Orthorhombic Cu8SeS4Te3 from first principles

Cu8SeS4Te3 was modelled from In8SeS4Te3 (Cmm2; itself made from InTe by substitution) by replacing In by Cu.

How was it computed?
The geometry is from PBEsol (VASP, 500 eV cutoff) under symmetry constraints. Values from the machine-learned potential PET-OMat-S follow a separate relaxation.

Computing times, on virtual CPUs of a shared server
Method | k-points | One run
PBEsol (VASP) | 7×7×4 | 3.5 min on 8 CPUs
PET-OMat-S | n/a | under 1 s on 1 CPU
One run is the wall time to compute the 16-atom cell from scratch, at fixed geometry with those k-points, plus any analysis of its bands, orbitals and charges, which differs between methods.

The cell's proportions changed by 51% as it relaxed. A machine-learned potential finds that this structure, once disturbed, distorts and gains at least 171 meV per atom. The density of states is a broadened average over interpolated bands, and can be 20% or more from the value at the Fermi level itself. The formation energy's elemental references include the S8 molecule.

Where are the atoms?
The crystal is orthorhombic (Cmm2). Its primitive cell in extended XYZ format, in Å:
16
Lattice="0 3.0689 5.9045 0 3.0689 -5.9045 -7.683 0 0" pbc="T T T"
S -1.964 3.069 -2.146
S -1.964 3.069 2.146
S -4.425 3.069 0
S -3.293 0 0
Se -0.47 0 0
Cu -0.338 1.534 2.952
Cu -0.338 1.534 -2.952
Cu -2.079 1.869 0
Cu -5.515 1.153 0
Cu -3.553 1.534 -2.952
Cu -3.553 1.534 2.952
Cu -5.515 4.985 0
Cu -2.079 4.268 0
Te -5.737 3.069 -3.443
Te -7.221 3.069 0
Te -5.737 3.069 3.443

What does the calculation predict?
Property | PBEsol | PET-OMat-S
Formation energy (eV/atom) | 0.118 | 0.128
Volume per atom (Å³) | 17.40 | 18.46
Density of states within 0.4 eV of E_F (states/eV per atom) | 0.56 | n/a

It has no band gap in PBEsol, and the states at the Fermi level are mainly Cu d, Te p and S p.

What is known of its stability?
At 0 K, PET-OMat-S finds it unstable, with imaginary vibration at the zone centre (down to 109i cm⁻¹). In PBEsol it is unstable against its elements.